Crystal record: Lu2ScInO (P4/mmm)

Lu2ScInO was derived from Y2ScInO (P4/mmm) by replacing Y by Lu.

We optimised the atoms and lattice with plane-wave r2SCAN in our DFT code, keeping the symmetry. For comparison we relaxed it with the hybrid HSE06 (our DFT code), PBEsol (our DFT code) and the machine-learned potential MACE-MPA-0.

Computing times, on virtual CPUs of a shared AMD EPYC server
Method | k-points | One run
r2SCAN (our DFT code) | 8×8×8 | 66 s on 1 CPU
PBEsol (our DFT code) | 8×8×8 | 39 s on 1 CPU
r2SCAN+rVV10 (our DFT code) | 8×8×8 | 50 s on 1 CPU
OFR2 (VASP) | 8×8×8 | not given
HSE06 (our DFT code) | 7×7×7 | 1.7 min on 6 CPUs
MACE-MPA-0 | n/a | under 1 s on 1 CPU
One run is the wall time to compute the 5-atom cell from scratch, at fixed geometry with those k-points, plus any analysis of its bands, orbitals and charges, which differs between methods.

HSE06 tends to make a metal's bands too wide and its moments too large, so a GGA is often nearer to measurement. The density of states is a broadened average over interpolated bands, and can be 20% or more from the value at the Fermi level itself.

The crystal is tetragonal, P4/mmm (No. 123), with a = 4.633 Å, c = 4.449 Å. Its sites are O 1b (0, 0, 1/2); Sc 1a (0, 0, 0); Lu 2e (0, 1/2, 1/2); In 1c (1/2, 1/2, 0).

At 0 K, r2SCAN finds no imaginary vibration at the zone centre.

Formation energy (eV/atom): r2SCAN gives −1.513, HSE06 gives −1.399, PBEsol gives −1.453, MACE-MPA-0 gives −1.455
Volume per atom (Å³): r2SCAN gives 19.10, HSE06 gives 19.37, PBEsol gives 18.60, MACE-MPA-0 gives 20.03
Bulk modulus (GPa): PBEsol gives 100, MACE-MPA-0 gives 84
Density of states at E_F (states/eV per atom): r2SCAN gives 0.68, HSE06 gives 0.62, PBEsol gives 0.65
Shear modulus (GPa): PBEsol gives 55, MACE-MPA-0 gives 58
Debye temperature from elasticity (K): PBEsol gives 303, MACE-MPA-0 gives 313
Highest phonon at Γ (cm⁻¹): r2SCAN gives 426, HSE06 gives 418, PBEsol gives 443, MACE-MPA-0 gives 301

It has no band gap in r2SCAN, and the states at the Fermi level are mainly Lu d and Sc d. It has none in HSE06 either.